Computed properties of Au6AsPO8 (P23)

Au6AsPO8 was modelled from Ag3PO4 (P-43n) by replacing 50% of the P by As in an ordered pattern, then replacing Ag by Au.

We optimised the atoms and lattice with plane-wave r2SCAN in VASP, keeping the symmetry. We then ran LDA (Quantum ESPRESSO) on the result. For comparison we relaxed it with PBEsol (VASP) and the machine-learned potential SevenNet-l3i5.

Computing times, on virtual CPUs of a shared server
Method | k-points | One run
r2SCAN (VASP) | 5×5×5 | not given
r2SCAN (GPAW) | 5×5×5 | 9.5 min on 8 CPUs
PBEsol (VASP) | 5×5×5 | not given
rSCAN (VASP) | 5×5×5 | not given
HSEsol (VASP) | 3×3×3 | not given
SevenNet-l3i5 | n/a | under 1 s on 1 CPU
One run is the wall time to compute the 16-atom cell from scratch, at fixed geometry with those k-points, plus any analysis of its bands, orbitals and charges, which differs between methods.

A machine-learned potential finds that this structure, once disturbed, distorts and gains at least 158 meV per atom. The density of states is a broadened average over interpolated bands, and can be 20% or more from the value at the Fermi level itself. The orbitals' densities at the program's own Fermi level add up to more than the r2SCAN density of states. Two such values in three are over 10% too low, and some by half. The formation energy's elemental references include orthorhombic P.

The crystal is cubic (P23). Its primitive cell in extended XYZ format, in Å:
16
Lattice="6.127 0 0 0 6.127 0 0 0 6.127" pbc="T T T"
O 5.23 5.23 5.23
O 4.062 2.065 4.062
O 2.065 4.062 4.062
O 4.062 4.062 2.065
O 2.065 2.065 2.065
O 0.897 0.897 5.23
O 0.897 5.23 0.897
O 5.23 0.897 0.897
As 3.063 3.063 3.063
P 0 0 0
Au 0 3.063 1.582
Au 0 3.063 4.545
Au 4.545 0 3.063
Au 3.063 1.582 0
Au 1.582 0 3.063
Au 3.063 4.545 0

At 0 K, SevenNet-l3i5 finds it unstable, with imaginary vibration at the zone centre (down to 99i cm⁻¹).

Formation energy (eV/atom): r2SCAN gives −0.486, PBEsol gives −0.382, SevenNet-l3i5 gives −0.400
Volume per atom (Å³): r2SCAN gives 14.38, PBEsol gives 14.01, SevenNet-l3i5 gives 15.56
Density of states within 0.4 eV of E_F (states/eV per atom): r2SCAN gives 0.23, PBEsol gives 0.35, LDA gives 0.32

It has no band gap in r2SCAN, and the states at the Fermi level are mainly Au d and O p.